Relaxed structures: SnTaO3

The amount of As in SnTaO3 was varied, by putting it in place of one O atom (site 3 of 3) in cells of 30 and 10 atoms. In each cell the atoms and the lattice relaxed.

SnTaO3 (C2), relaxed in GAM (VASP):
{"group": "C2", "cell": {"a": 5.389, "b": 9.366, "c": 7.189, "beta": 103.19}, "sites": [["O", "4c", 0.0388, 0.3251, 0.3353], ["O", "4c", 0.1485, 0.0276, 0.331], ["O", "4c", 0.1566, 0.6193, 0.3437], ["Sn", "2a", 0, 0.3298, 0], ["Sn", "2a", 0, 0.9985, 0], ["Ta", "2b", 0, 0.159, 0.5], ["Ta", "2b", 0, 0.4969, 0.5]]}

SnTaO3 (C2), relaxed in r2SCAN+SOC (our DFT code):
{"group": "C2", "cell": {"a": 5.3, "b": 9.186, "c": 7.051, "beta": 103.34}, "sites": [["O", "4c", 0.0485, 0.3258, 0.3337], ["O", "4c", 0.1437, 0.0228, 0.33], ["O", "4c", 0.1518, 0.6241, 0.3395], ["Sn", "2a", 0, 0.3291, 0], ["Sn", "2a", 0, 0.9974, 0], ["Ta", "2b", 0, 0.1591, 0.5], ["Ta", "2b", 0, 0.4975, 0.5]]}

SnTaO3 (C2), relaxed in HSE06 (our DFT code):
{"group": "C2", "cell": {"a": 5.307, "b": 9.203, "c": 7.054, "beta": 103.22}, "sites": [["O", "4c", 0.0452, 0.3261, 0.3338], ["O", "4c", 0.1457, 0.025, 0.3296], ["O", "4c", 0.1542, 0.6227, 0.3405], ["Sn", "2a", 0, 0.3286, 0], ["Sn", "2a", 0, 0.9953, 0], ["Ta", "2b", 0, 0.1592, 0.5], ["Ta", "2b", 0, 0.4975, 0.5]]}

As substituting for O (site 3 of 3) in SnTaO3 (C2), 5.56% As, relaxed in r2SCAN (our DFT code):
30
Lattice="1.2501 -4.9411 7.2044 1.382 4.4282 6.8406 -8.1418 4.5711 -0.4519" pbc="T T T"
O -5.829 2.704 2.046
O 0.276 0.039 2.384
O -2.376 0.994 2.354
Ta -6.306 4.342 3.169
Ta -0.791 1.336 3.416
Ta -3.466 -0.157 3.503
O -4.608 4.925 3.891
O -6.733 2.872 4.317
O -1.224 2.974 4.443
O -4.702 0.965 4.48
O 0.775 1.019 4.604
O -1.917 0.215 4.66
Sn 1.207 4.319 6.713
Sn -4.344 7.486 6.671
Sn -1.281 -0.151 6.888
Sn -1.276 2.822 6.884
Sn -3.781 4.418 6.885
Sn -5.792 2.126 7.116
As -3.759 0.591 8.058
O -3.662 4.492 9.038
O -6.348 5.182 8.962
O -1.529 2.689 9.207
O -0.889 -0.117 9.25
O 1.193 -2.119 9.453
Ta -4.872 5.68 10.145
Ta -2 1.133 10.354
Ta 0.603 -0.467 10.474
O -2.582 2.68 11.438
O -0.546 0.782 11.514
O 2.156 -0.121 11.748

As substituting for O (site 3 of 3) in SnTaO3 (C2), 5.56% As, relaxed in PBEsol (our DFT code):
30
Lattice="1.2754 -4.9029 7.1269 1.3849 4.4417 6.8042 -8.1232 4.5763 -0.451" pbc="T T T"
Sn -5.585 3.121 -0.165
O -5.776 2.736 2.03
O 0.284 0.045 2.34
O -2.351 0.995 2.292
Ta -6.283 4.359 3.144
Ta -3.451 -0.14 3.441
Ta -0.785 1.351 3.382
O -4.594 4.911 3.91
O -6.715 2.881 4.298
O -4.679 0.976 4.45
O -1.227 2.976 4.415
O -1.919 0.24 4.619
O 0.76 1.018 4.579
Sn -1.329 -0.173 6.838
Sn -1.273 2.817 6.824
Sn 1.258 4.294 6.757
Sn -3.75 4.471 6.801
Sn -5.767 2.192 6.99
As -3.744 0.735 8.05
O -6.301 5.23 8.862
O -3.633 4.531 8.96
O -1.488 2.723 9.127
O -0.872 -0.079 9.152
O 1.205 -2.065 9.341
Ta -4.843 5.711 10.081
Ta -1.979 1.168 10.266
Ta 0.632 -0.419 10.379
O -2.561 2.713 11.349
O -0.521 0.811 11.428
O 2.166 -0.086 11.658

As substituting for O (site 3 of 3) in SnTaO3 (C2), 5.56% As, relaxed in GAM (VASP):
30
Lattice="1.2144 -4.9366 7.398 1.3686 4.5839 7.1295 -8.2394 4.6255 -0.3665" pbc="T T T"
Sn -5.883 3.178 -0.01
O -5.983 2.794 2.225
O -2.389 1.028 2.518
O 0.321 0.145 2.563
Ta -6.431 4.424 3.483
Ta -0.821 1.385 3.566
Ta -3.503 -0.147 3.674
O -4.686 5.069 4.028
O -6.763 2.905 4.548
O -4.764 0.96 4.593
O -1.215 3.043 4.577
O -1.956 0.226 4.812
O 0.752 1.008 4.833
Sn 1.093 4.542 6.869
Sn -1.322 -0.076 7.181
Sn -1.386 2.941 7.25
Sn -3.904 4.625 7.234
Sn -5.959 2.268 7.429
As -3.839 0.698 8.279
O -3.744 4.715 9.433
O -6.459 5.33 9.401
O -0.939 0.019 9.613
O -1.618 2.834 9.599
O 1.133 -2.036 9.777
Ta -4.96 5.861 10.535
Ta 0.558 -0.394 10.791
Ta -2.054 1.279 10.788
O -2.634 2.825 11.848
O -0.614 0.873 11.899
O 2.118 0.034 12.104

As substituting for O (site 3 of 3) in SnTaO3 (C2), 5.56% As, relaxed in r2SCAN+SOC (our DFT code):
30
Lattice="1.2488 -4.9408 7.2063 1.381 4.4248 6.8403 -8.1365 4.569 -0.4526" pbc="T T T"
O -5.824 2.702 2.047
O 0.277 0.039 2.384
O -2.374 0.992 2.355
Ta -6.303 4.339 3.168
Ta -0.791 1.335 3.416
Ta -3.464 -0.158 3.504
O -4.606 4.922 3.889
O -6.73 2.87 4.317
O -1.224 2.973 4.442
O -4.7 0.964 4.48
O 0.774 1.018 4.604
O -1.916 0.215 4.661
Sn 1.207 4.316 6.711
Sn -4.342 7.48 6.67
Sn -1.276 -0.149 6.885
Sn -1.274 2.821 6.886
Sn -3.778 4.413 6.886
Sn -5.788 2.123 7.118
As -3.756 0.586 8.056
O -3.66 4.487 9.038
O -6.344 5.177 8.963
O -1.528 2.685 9.208
O -0.889 -0.12 9.253
O 1.192 -2.12 9.456
Ta -4.869 5.675 10.145
Ta -1.999 1.13 10.355
Ta 0.602 -0.469 10.476
O -2.581 2.677 11.438
O -0.547 0.779 11.516
O 2.155 -0.123 11.749

As substituting for O (site 3 of 3) in SnTaO3 (C2), 5.56% As, relaxed in HSE06 (our DFT code):
30
Lattice="1.2543 -4.9368 7.2411 1.3743 4.4559 6.8993 -8.1445 4.5922 -0.4412" pbc="T T T"
O -5.855 2.727 2.071
O 0.287 0.068 2.414
O -2.356 0.988 2.386
Ta -6.317 4.363 3.198
Ta -3.461 -0.156 3.518
Ta -0.787 1.347 3.457
O -4.621 4.967 3.897
O -6.709 2.889 4.344
O -4.701 0.957 4.493
O -1.216 2.991 4.465
O 0.765 1 4.641
O -1.926 0.235 4.689
Sn 1.182 4.376 6.745
Sn -4.379 7.544 6.772
Sn -1.295 -0.107 6.922
Sn -1.304 2.858 6.956
Sn -3.801 4.461 6.973
Sn -5.789 2.155 7.217
As -3.762 0.615 8.115
O -3.657 4.551 9.116
O -6.334 5.203 9.056
O -0.879 -0.078 9.318
O -1.542 2.722 9.267
O 1.194 -2.102 9.525
Ta -4.872 5.724 10.237
Ta -1.995 1.167 10.422
Ta 0.598 -0.447 10.54
O -2.563 2.71 11.498
O -0.55 0.799 11.576
O 2.145 -0.077 11.831

As substituting for O (site 3 of 3) in SnTaO3 (C2), 16.7% As, relaxed in r2SCAN (our DFT code) (doubtful):
10
Lattice="-5.8579 -0.0088 0.0035 -2.9201 4.6 -0.4539 1.7731 0.6935 -6.8714" pbc="T T T"
Sn -4.05 3.782 -7.1
Sn -1.138 3.886 -6.794
As -0.922 1.587 -5.481
O -6.748 5.012 -4.871
O -4.402 3.405 -4.744
Ta -4.866 1.91 -3.614
Ta -2.094 0.463 -3.252
O -0.387 1.021 -2.568
O -3.232 1.797 -2.471
O -5.415 3.594 -2.519

As substituting for O (site 3 of 3) in SnTaO3 (C2), 16.7% As, relaxed in PBEsol (our DFT code):
10
Lattice="-5.8344 -0.0002 0.0192 -2.9139 4.5913 -0.4612 1.7834 0.717 -6.8204" pbc="T T T"
Sn -4.079 3.752 -7.038
Sn -1.174 3.886 -6.776
As -0.885 1.586 -5.454
O -6.703 5.031 -4.833
O -4.372 3.421 -4.724
Ta -4.831 1.936 -3.57
Ta -2.07 0.489 -3.222
O -0.362 1.046 -2.523
O -5.374 3.614 -2.494
O -3.191 1.838 -2.43

As substituting for O (site 3 of 3) in SnTaO3 (C2), 16.7% As, relaxed in GAM (VASP):
10
Lattice="-5.9757 -0.0005 -0.0395 -2.9888 4.6642 -0.4685 1.7572 0.6659 -7.0981" pbc="T T T"
Sn -4.171 3.825 -7.423
Sn -1.205 3.874 -6.926
As -0.944 1.527 -5.641
O -6.926 5.089 -5.039
O -4.586 3.408 -4.9
Ta -4.979 1.92 -3.807
Ta -2.175 0.47 -3.344
O -0.464 1.076 -2.731
O -3.326 1.794 -2.623
O -5.503 3.663 -2.631

As substituting for O (site 3 of 3) in SnTaO3 (C2), 16.7% As, relaxed in r2SCAN+SOC (our DFT code):
10
Lattice="-5.8547 -0.0091 0.0036 -2.9183 4.5983 -0.4536 1.7724 0.6928 -6.8732" pbc="T T T"
Sn -4.045 3.783 -7.106
Sn -1.134 3.885 -6.795
As -0.923 1.586 -5.482
O -6.745 5.009 -4.871
O -4.399 3.404 -4.742
Ta -4.863 1.909 -3.615
Ta -2.093 0.461 -3.253
O -0.388 1.021 -2.569
O -3.231 1.794 -2.472
O -5.412 3.592 -2.518
